Relaxed structures: AgCu2In

In AgCu2In, every In atom was replaced by Sn or Au. Each began in the structure of AgCu2In, and the atoms and the lattice relaxed within its symmetry.

AgCu2Au (P3m1), held on the lattice of AgCu2In, relaxed in PBEsol (VASP):
{"group": "P3m1", "cell": {"a": 2.918, "c": 8.531}, "sites": [["Ag", "1b", "1/3", "2/3", 0.2337], ["Au", "1a", 0, 0, 0.5179], ["Cu", "1a", 0, 0, 0.9833], ["Cu", "1c", "2/3", "1/3", 0.7652]]}
